Relaxed structures: W4S7Se

A uniaxial stress strained W4S7Se along [010]. Positive strain is tensile. Indices refer to the conventional cell of the ordered crystal (Pm). On the hexagonal axes of the simpler crystal in which S and Se aren't told apart, [010] is of the type <11-20>. The atoms and the rest of the lattice relaxed, so that the only stress is the imposed one.

W4S7Se (Pm), -1% uniaxial strain along [010], relaxed in PBE+D3(BJ) (GPAW):
{"group": "Pm", "cell": {"a": 5.495, "b": 3.136, "c": 12.244, "beta": 90.01}, "sites": [["S", "1a", 0.3338, 0, 0.8833], ["S", "1a", 0.3341, 0, 0.6254], ["S", "1a", 0.6652, 0, 0.3768], ["S", "1a", 0.666, 0, 0.1197], ["S", "1b", 0.1656, 0.5, 0.1196], ["S", "1b", 0.1666, 0.5, 0.3771], ["S", "1b", 0.8347, 0.5, 0.8813], ["Se", "1b", 0.8341, 0.5, 0.612], ["W", "1a", 0.3331, 0, 0.2482], ["W", "1a", 0.6644, 0, 0.7542], ["W", "1b", 0.1691, 0.5, 0.754], ["W", "1b", 0.8334, 0.5, 0.2485]]}

W4S7Se (Pm), -0.5% uniaxial strain along [010], relaxed in PBE+D3(BJ) (GPAW):
{"group": "Pm", "cell": {"a": 5.49, "b": 3.152, "c": 12.236, "beta": 90.01}, "sites": [["S", "1a", 0.3333, 0, 0.8832], ["S", "1a", 0.3336, 0, 0.6255], ["S", "1a", 0.6657, 0, 0.3767], ["S", "1a", 0.6665, 0, 0.1198], ["S", "1b", 0.166, 0.5, 0.1197], ["S", "1b", 0.1671, 0.5, 0.377], ["S", "1b", 0.8342, 0.5, 0.8811], ["Se", "1b", 0.8337, 0.5, 0.6121], ["W", "1a", 0.3332, 0, 0.2482], ["W", "1a", 0.6643, 0, 0.7542], ["W", "1b", 0.169, 0.5, 0.754], ["W", "1b", 0.8335, 0.5, 0.2485]]}

W4S7Se (Pm), +0.5% uniaxial strain along [010], relaxed in PBE+D3(BJ) (GPAW):
{"group": "Pm", "cell": {"a": 5.479, "b": 3.184, "c": 12.219, "beta": 90.02}, "sites": [["S", "1a", 0.3323, 0, 0.883], ["S", "1a", 0.3327, 0, 0.6257], ["S", "1a", 0.6667, 0, 0.3765], ["S", "1a", 0.6674, 0, 0.12], ["S", "1b", 0.167, 0.5, 0.1199], ["S", "1b", 0.168, 0.5, 0.3768], ["S", "1b", 0.8332, 0.5, 0.8809], ["Se", "1b", 0.8327, 0.5, 0.6123], ["W", "1a", 0.3334, 0, 0.2482], ["W", "1a", 0.6641, 0, 0.7541], ["W", "1b", 0.1689, 0.5, 0.754], ["W", "1b", 0.8337, 0.5, 0.2485]]}

W4S7Se (Pm), +1% uniaxial strain along [010], relaxed in PBE+D3(BJ) (GPAW):
{"group": "Pm", "cell": {"a": 5.473, "b": 3.2, "c": 12.211, "beta": 90.02}, "sites": [["S", "1a", 0.3317, 0, 0.8829], ["S", "1a", 0.3322, 0, 0.6258], ["S", "1a", 0.6672, 0, 0.3764], ["S", "1a", 0.6679, 0, 0.1201], ["S", "1b", 0.1675, 0.5, 0.12], ["S", "1b", 0.1685, 0.5, 0.3767], ["S", "1b", 0.8327, 0.5, 0.8808], ["Se", "1b", 0.8322, 0.5, 0.6124], ["W", "1a", 0.3335, 0, 0.2482], ["W", "1a", 0.6639, 0, 0.7542], ["W", "1b", 0.1688, 0.5, 0.754], ["W", "1b", 0.8338, 0.5, 0.2485]]}

W4S7Se (Pm), +1% uniaxial strain along [010], other dimensions held, relaxed in PBE+D3(BJ) (GPAW):
{"group": "Pm", "cell": {"a": 5.485, "b": 3.2, "c": 12.228, "beta": 90.02}, "sites": [["S", "1a", 0.3319, 0, 0.8827], ["S", "1a", 0.3323, 0, 0.626], ["S", "1a", 0.667, 0, 0.3762], ["S", "1a", 0.6677, 0, 0.1204], ["S", "1b", 0.1673, 0.5, 0.1203], ["S", "1b", 0.1683, 0.5, 0.3765], ["S", "1b", 0.8329, 0.5, 0.8805], ["Se", "1b", 0.8324, 0.5, 0.6126], ["W", "1a", 0.3335, 0, 0.2483], ["W", "1a", 0.6639, 0, 0.7541], ["W", "1b", 0.1688, 0.5, 0.754], ["W", "1b", 0.8338, 0.5, 0.2485]]}
